Relaxed structures: VWSSe3

Biaxial strain was applied to VWSSe3 in the (0001) plane. Positive strain is tensile. The atoms and the rest of the lattice relaxed, so that the only stress is the imposed one.

VWSSe3 (P3m1), +1% biaxial strain in the (0001) plane, spin-polarized, relaxed in PBE+D3(BJ) (GPAW):
{"group": "P3m1", "cell": {"a": 3.279, "c": 12.367}, "sites": [["S", "1b", "1/3", "2/3", 0.12], ["Se", "1b", "1/3", "2/3", 0.3797], ["Se", "1c", "2/3", "1/3", 0.6231], ["Se", "1c", "2/3", "1/3", 0.882], ["V", "1b", "1/3", "2/3", 0.7528], ["W", "1c", "2/3", "1/3", 0.2424]]}

VWSSe3 (P3m1), +2% biaxial strain in the (0001) plane, spin-polarized, relaxed in PBE+D3(BJ) (GPAW):
{"group": "P3m1", "cell": {"a": 3.311, "c": 12.322}, "sites": [["S", "1b", "1/3", "2/3", 0.1206], ["Se", "1b", "1/3", "2/3", 0.3794], ["Se", "1c", "2/3", "1/3", 0.6233], ["Se", "1c", "2/3", "1/3", 0.8816], ["V", "1b", "1/3", "2/3", 0.7527], ["W", "1c", "2/3", "1/3", 0.2425]]}

VWSSe3 (P3m1), +3% biaxial strain in the (0001) plane, spin-polarized, relaxed in PBE+D3(BJ) (GPAW):
{"group": "P3m1", "cell": {"a": 3.344, "c": 12.279}, "sites": [["S", "1b", "1/3", "2/3", 0.1211], ["Se", "1b", "1/3", "2/3", 0.379], ["Se", "1c", "2/3", "1/3", 0.6235], ["Se", "1c", "2/3", "1/3", 0.8813], ["V", "1b", "1/3", "2/3", 0.7526], ["W", "1c", "2/3", "1/3", 0.2425]]}

VWSSe3 (P3m1), +3% biaxial strain in the (0001) plane, other dimensions held, spin-polarized, relaxed in PBE+D3(BJ) (GPAW):
{"group": "P3m1", "cell": {"a": 3.344, "c": 12.411}, "sites": [["S", "1b", "1/3", "2/3", 0.1223], ["Se", "1b", "1/3", "2/3", 0.3777], ["Se", "1c", "2/3", "1/3", 0.6246], ["Se", "1c", "2/3", "1/3", 0.8802], ["V", "1b", "1/3", "2/3", 0.7526], ["W", "1c", "2/3", "1/3", 0.2426]]}
